Relaxed structures: Lu2Te3

Films of Lu2Te3 with (001) faces were cut to different thicknesses. Each has the bulk's composition, and bare surfaces. The in-plane lattice was held at the bulk's, and all atoms relaxed.

Lu2Te3 (Fddd), relaxed in HSE06:
{"group": "Fddd", "origin": 2, "cell": {"a": 8.612, "b": 12.13, "c": 25.701}, "sites": [["Lu", "16g", 0.125, 0.125, 0.3743], ["Lu", "16g", 0.125, 0.125, 0.5425], ["Te", "16e", 0.1247, 0.375, 0.375], ["Te", "32h", 0.1221, 0.3741, 0.7075]]}

Lu2Te3 (Fddd), relaxed in PBEsol:
{"group": "Fddd", "origin": 2, "cell": {"a": 8.426, "b": 11.905, "c": 25.209}, "sites": [["Lu", "16g", 0.125, 0.125, 0.3754], ["Lu", "16g", 0.125, 0.125, 0.5427], ["Te", "16e", 0.1188, 0.375, 0.375], ["Te", "32h", 0.1237, 0.3736, 0.2087]]}

Lu2Te3 (Fddd), relaxed in r2SCAN+rVV10:
{"group": "Fddd", "origin": 2, "cell": {"a": 8.507, "b": 12.01, "c": 25.459}, "sites": [["Lu", "16g", 0.125, 0.125, 0.3749], ["Lu", "16g", 0.125, 0.125, 0.5424], ["Te", "16e", 0.1217, 0.375, 0.375], ["Te", "32h", 0.1246, 0.3745, 0.0418]]}

The (001) surface of Lu2Te3 (Fddd), 6.3 Å film, relaxed in HSE06:
10
Lattice="7.4383 0.0109 0 -2.4631 7.0187 0 0 0 17.221" pbc="T T F"
Te 5.095 1.669 6.44
Te -0.12 5.36 6.44
Lu 0 0 6.778
Lu 3.719 0.005 8.61
Te 1.331 1.88 8.61
Lu -1.232 3.509 8.61
Te 3.645 5.149 8.61
Lu 0 0 10.443
Te 5.095 1.669 10.781
Te -0.12 5.36 10.781

The (001) surface of Lu2Te3 (Fddd), 6.3 Å film, relaxed in PBEsol:
10
Lattice="7.2925 0 0 -2.4249 6.8775 0 0 0 17.221" pbc="T T F"
Te 4.973 1.641 6.452
Te -0.106 5.236 6.452
Lu 0 0 6.81
Lu 3.646 0 8.61
Te 1.328 1.876 8.61
Lu -1.212 3.439 8.61
Te 3.54 5.001 8.61
Lu 0 0 10.411
Te 4.973 1.641 10.769
Te -0.106 5.236 10.769

The (001) surface of Lu2Te3 (Fddd), 6.3 Å film, relaxed in r2SCAN:
10
Lattice="7.4185 0.0096 0 -2.4577 6.9996 0 0 0 17.221" pbc="T T F"
Te 5.081 1.664 6.443
Te -0.12 5.345 6.443
Lu 0 0 6.785
Lu 3.709 0.005 8.61
Te 1.326 1.874 8.61
Lu -1.229 3.5 8.61
Te 3.635 5.135 8.61
Lu 0 0 10.436
Te 5.081 1.664 10.778
Te -0.12 5.345 10.778

The (001) surface of Lu2Te3 (Fddd), 12.6 Å film, relaxed in HSE06:
20
Lattice="7.4383 0.0109 0 -2.4631 7.0187 0 0 0 23.5232" pbc="T T F"
Te 5.108 1.65 6.316
Te -0.133 5.38 6.316
Lu 0 0 6.857
Lu 3.719 0.005 8.422
Lu -1.232 3.509 8.419
Te 1.307 1.822 8.679
Te 3.668 5.207 8.679
Te 4.987 1.764 10.61
Te -0.012 5.265 10.61
Lu 0 0 10.813
Lu -1.232 3.509 12.71
Te 1.22 1.756 12.914
Te 3.755 5.273 12.914
Te 4.9 1.698 14.844
Te 0.075 5.332 14.844
Lu 0 0 15.105
Lu 2.488 3.515 15.101
Lu -1.232 3.509 16.667
Te 1.098 1.871 17.207
Te 3.877 5.159 17.207

The (001) surface of Lu2Te3 (Fddd), 12.6 Å film, relaxed in PBEsol:
20
Lattice="7.2925 0 0 -2.4249 6.8775 0 0 0 23.5232" pbc="T T F"
Te 4.994 1.628 6.392
Te -0.126 5.249 6.392
Lu 0 0 6.944
Lu 3.646 0 8.477
Lu -1.212 3.439 8.497
Te 1.301 1.822 8.735
Te 3.566 5.056 8.735
Te 4.842 1.714 10.662
Te 0.025 5.163 10.662
Lu 0 0 10.822
Lu -1.212 3.439 12.702
Te 1.238 1.724 12.861
Te 3.63 5.153 12.861
Te 4.779 1.617 14.788
Te 0.089 5.26 14.788
Lu 0 0 15.026
Lu 2.434 3.439 15.046
Lu -1.212 3.439 16.579
Te 1.086 1.811 17.131
Te 3.781 5.067 17.131

The (001) surface of Lu2Te3 (Fddd), 12.6 Å film, relaxed in r2SCAN:
20
Lattice="7.4185 0.0096 0 -2.4577 6.9996 0 0 0 23.5232" pbc="T T F"
Te 5.093 1.646 6.331
Te -0.132 5.363 6.331
Lu 0 0 6.863
Lu 3.709 0.005 8.432
Lu -1.229 3.5 8.428
Te 1.302 1.817 8.677
Te 3.659 5.192 8.677
Te 4.97 1.758 10.618
Te -0.01 5.251 10.618
Lu 0 0 10.815
Lu -1.229 3.5 12.708
Te 1.219 1.752 12.905
Te 3.742 5.258 12.905
Te 4.888 1.693 14.846
Te 0.073 5.317 14.846
Lu 0 0 15.095
Lu 2.48 3.505 15.091
Lu -1.229 3.5 16.66
Te 1.097 1.863 17.193
Te 3.864 5.146 17.193

The (001) surface of Lu2Te3 (Fddd), 18.9 Å film, relaxed in HSE06:
30
Lattice="7.4383 0.0109 0 -2.4631 7.0187 0 0 0 29.8255" pbc="T T F"
Te 5.103 1.65 6.264
Te -0.128 5.379 6.264
Lu 0 0 6.772
Lu 3.719 0.005 8.38
Lu -1.232 3.509 8.37
Te 1.31 1.828 8.593
Te 3.665 5.202 8.593
Te 4.996 1.771 10.563
Te -0.021 5.259 10.563
Lu 0 0 10.69
Lu -1.232 3.509 12.747
Te 1.234 1.748 12.798
Te 3.741 5.281 12.798
Lu 0 0 14.925
Te 4.975 1.78 14.913
Lu 2.488 3.515 14.9
Te 0 5.25 14.913
Te 1.249 1.769 17.027
Te 3.726 5.26 17.027
Lu -1.232 3.509 17.079
Lu 2.488 3.515 19.135
Te 4.96 1.797 19.263
Te 0.016 5.233 19.263
Te 1.199 1.671 21.232
Te 3.776 5.358 21.232
Lu 3.719 0.005 21.445
Lu -1.232 3.509 21.456
Lu 2.488 3.515 23.053
Te 4.81 1.858 23.562
Te 0.165 5.172 23.562

The (001) surface of Lu2Te3 (Fddd), 18.9 Å film, relaxed in PBEsol:
30
Lattice="7.2925 0 0 -2.4249 6.8775 0 0 0 29.8255" pbc="T T F"
Te 4.989 1.627 6.398
Te -0.122 5.25 6.398
Lu 0 0 6.923
Lu 3.646 0 8.495
Lu -1.212 3.439 8.506
Te 1.305 1.827 8.713
Te 3.563 5.05 8.713
Te 4.854 1.722 10.673
Te 0.013 5.155 10.673
Lu 0 0 10.765
Te 1.252 1.724 12.807
Lu -1.212 3.439 12.794
Te 3.616 5.154 12.807
Lu 0 0 14.898
Te 4.847 1.696 14.913
Lu 2.434 3.439 14.928
Te 0.021 5.181 14.913
Te 1.224 1.685 17.018
Lu -1.212 3.439 17.031
Te 3.643 5.193 17.018
Lu 2.434 3.439 19.061
Te 4.869 1.712 19.152
Te -0.001 5.165 19.152
Te 1.144 1.6 21.112
Te 3.723 5.277 21.112
Lu 3.646 0 21.331
Lu -1.212 3.439 21.32
Lu 2.434 3.439 22.902
Te 4.734 1.807 23.428
Te 0.133 5.07 23.428

The (001) surface of Lu2Te3 (Fddd), 18.9 Å film, relaxed in r2SCAN:
30
Lattice="7.4185 0.0096 0 -2.4577 6.9996 0 0 0 29.8255" pbc="T T F"
Te 5.089 1.646 6.283
Te -0.128 5.363 6.283
Lu 0 0 6.788
Lu 3.709 0.005 8.394
Lu -1.229 3.5 8.385
Te 1.305 1.822 8.601
Te 3.656 5.187 8.601
Te 4.98 1.764 10.576
Te -0.019 5.245 10.576
Lu 0 0 10.702
Lu -1.229 3.5 12.748
Te 1.233 1.744 12.801
Te 3.728 5.265 12.801
Lu 0 0 14.926
Te 4.961 1.773 14.913
Lu 2.48 3.505 14.899
Te 0 5.236 14.913
Te 1.246 1.762 17.025
Te 3.715 5.247 17.025
Lu -1.229 3.5 17.077
Lu 2.48 3.505 19.123
Te 4.946 1.788 19.249
Te 0.015 5.221 19.249
Te 1.196 1.668 21.224
Te 3.765 5.341 21.224
Lu 3.709 0.005 21.431
Lu -1.229 3.5 21.441
Lu 2.48 3.505 23.038
Te 4.799 1.852 23.543
Te 0.162 5.157 23.543

The (001) surface of Lu2Te3 (Fddd), 18.9 Å film, relaxed in r2SCAN+rVV10:
30
Lattice="7.3587 0.0025 0 -2.4446 6.9408 0 0 0 29.8255" pbc="T T F"
Te 5.036 1.639 6.324
Te -0.122 5.304 6.324
Lu 0 0 6.825
Lu 3.679 0.001 8.436
Lu -1.222 3.47 8.437
Te 1.301 1.821 8.64
Te 3.613 5.122 8.64
Te 4.916 1.74 10.621
Te -0.002 5.203 10.621
Lu 0 0 10.725
Te 1.244 1.733 12.799
Lu -1.222 3.47 12.768
Te 3.67 5.21 12.799
Lu 0 0 14.912
Te 4.904 1.732 14.913
Lu 2.457 3.472 14.913
Te 0.01 5.211 14.913
Te 1.236 1.722 17.026
Te 3.678 5.222 17.026
Lu -1.222 3.47 17.058
Lu 2.457 3.472 19.101
Te 4.908 1.746 19.204
Te 0.006 5.198 19.204
Te 1.172 1.639 21.185
Te 3.742 5.305 21.185
Lu 3.679 0.001 21.39
Lu -1.222 3.47 21.388
Lu 2.457 3.472 23
Te 4.773 1.825 23.502
Te 0.141 5.118 23.502
